Relaxed structures: Al13Os4

A uniaxial stress strained Al13Os4 along [100]. Positive strain is tensile. The atoms and the rest of the lattice relaxed, so that the only stress is the imposed one.

Al13Os4 (C2/m), relaxed in PBE (VASP):
{"group": "C2/m", "cell": {"a": 17.717, "b": 4.241, "c": 7.814, "beta": 115.78}, "sites": [["Al", "2b", 0, 0.5, 0], ["Al", "4i", 0.0853, 0, 0.568], ["Al", "4i", 0.0874, 0.5, 0.7976], ["Al", "4i", 0.0881, 0.5, 0.366], ["Al", "4i", 0.1302, 0, 0.1577], ["Al", "4i", 0.2069, 0, 0.9162], ["Al", "4i", 0.2403, 0.5, 0.3828], ["Os", "4i", 0.0088, 0, 0.8049], ["Os", "4i", 0.2056, 0.5, 0.7081]]}

Al13Os4 (C2/m), relaxed in SCAN (VASP):
{"group": "C2/m", "cell": {"a": 17.542, "b": 4.196, "c": 7.748, "beta": 115.91}, "sites": [["Al", "2b", 0, 0.5, 0], ["Al", "4i", 0.0852, 0, 0.5672], ["Al", "4i", 0.0878, 0.5, 0.7996], ["Al", "4i", 0.0884, 0.5, 0.3667], ["Al", "4i", 0.13, 0, 0.158], ["Al", "4i", 0.2069, 0, 0.9165], ["Al", "4i", 0.2408, 0.5, 0.3824], ["Os", "4i", 0.0091, 0, 0.8053], ["Os", "4i", 0.2053, 0.5, 0.7083]]}

Al13Os4 (C2/m), -1.5% uniaxial strain along [100], relaxed in PBE (VASP):
{"group": "C2/m", "cell": {"a": 17.451, "b": 4.259, "c": 7.824, "beta": 115.57}, "sites": [["Al", "2b", 0, 0.5, 0], ["Al", "4i", 0.0859, 0, 0.5672], ["Al", "4i", 0.0873, 0.5, 0.3657], ["Al", "4i", 0.0875, 0.5, 0.7967], ["Al", "4i", 0.1301, 0, 0.16], ["Al", "4i", 0.2055, 0, 0.9172], ["Al", "4i", 0.2404, 0.5, 0.383], ["Os", "4i", 0.0103, 0, 0.8059], ["Os", "4i", 0.2057, 0.5, 0.7065]]}

Al13Os4 (C2/m), -0.75% uniaxial strain along [100], relaxed in PBE (VASP):
{"group": "C2/m", "cell": {"a": 17.584, "b": 4.25, "c": 7.82, "beta": 115.68}, "sites": [["Al", "2b", 0, 0.5, 0], ["Al", "4i", 0.0856, 0, 0.5676], ["Al", "4i", 0.0874, 0.5, 0.797], ["Al", "4i", 0.0877, 0.5, 0.3658], ["Al", "4i", 0.1302, 0, 0.1589], ["Al", "4i", 0.2062, 0, 0.9168], ["Al", "4i", 0.2404, 0.5, 0.3829], ["Os", "4i", 0.0095, 0, 0.8054], ["Os", "4i", 0.2057, 0.5, 0.7074]]}

Al13Os4 (C2/m), +0.75% uniaxial strain along [100], relaxed in PBE (VASP):
{"group": "C2/m", "cell": {"a": 17.85, "b": 4.233, "c": 7.808, "beta": 115.88}, "sites": [["Al", "2b", 0, 0.5, 0], ["Al", "4i", 0.085, 0, 0.5685], ["Al", "4i", 0.0875, 0.5, 0.7983], ["Al", "4i", 0.0885, 0.5, 0.3662], ["Al", "4i", 0.1302, 0, 0.1565], ["Al", "4i", 0.2077, 0, 0.9156], ["Al", "4i", 0.2402, 0.5, 0.3826], ["Os", "4i", 0.008, 0, 0.8044], ["Os", "4i", 0.2056, 0.5, 0.7088]]}

Al13Os4 (C2/m), +1.5% uniaxial strain along [100], relaxed in PBE (VASP):
{"group": "C2/m", "cell": {"a": 17.919, "b": 4.225, "c": 7.801, "beta": 115.55}, "sites": [["Al", "2b", 0, 0.5, 0], ["Al", "4i", 0.0847, 0, 0.6004], ["Al", "4i", 0.0876, 0.5, 0.3759], ["Al", "4i", 0.0888, 0.5, 0.8113], ["Al", "4i", 0.1302, 0, 0.1051], ["Al", "4i", 0.2086, 0, 0.5023], ["Al", "4i", 0.24, 0.5, 0.0976], ["Os", "4i", 0.0074, 0, 0.2108], ["Os", "4i", 0.2056, 0.5, 0.7017]]}

Al13Os4 (C2/m), +1.5% uniaxial strain along [100], relaxed in SCAN (VASP):
{"group": "C2/m", "cell": {"a": 17.719, "b": 4.179, "c": 7.74, "beta": 115.54}, "sites": [["Al", "2b", 0, 0.5, 0], ["Al", "4i", 0.0847, 0, 0.6013], ["Al", "4i", 0.0879, 0.5, 0.3748], ["Al", "4i", 0.0891, 0.5, 0.8112], ["Al", "4i", 0.13, 0, 0.1042], ["Al", "4i", 0.2082, 0, 0.5009], ["Al", "4i", 0.2407, 0.5, 0.0994], ["Os", "4i", 0.0078, 0, 0.2113], ["Os", "4i", 0.2051, 0.5, 0.7007]]}

Al13Os4 (C2/m), +1.5% uniaxial strain along [100], other dimensions held, relaxed in PBE (VASP):
{"group": "C2/m", "cell": {"a": 17.912, "b": 4.241, "c": 7.837, "beta": 115.66}, "sites": [["Al", "2b", 0, 0.5, 0], ["Al", "4i", 0.0848, 0, 0.601], ["Al", "4i", 0.0873, 0.5, 0.3763], ["Al", "4i", 0.089, 0.5, 0.8115], ["Al", "4i", 0.1301, 0, 0.1049], ["Al", "4i", 0.2083, 0, 0.5013], ["Al", "4i", 0.2403, 0.5, 0.0985], ["Os", "4i", 0.0076, 0, 0.2111], ["Os", "4i", 0.2055, 0.5, 0.7014]]}
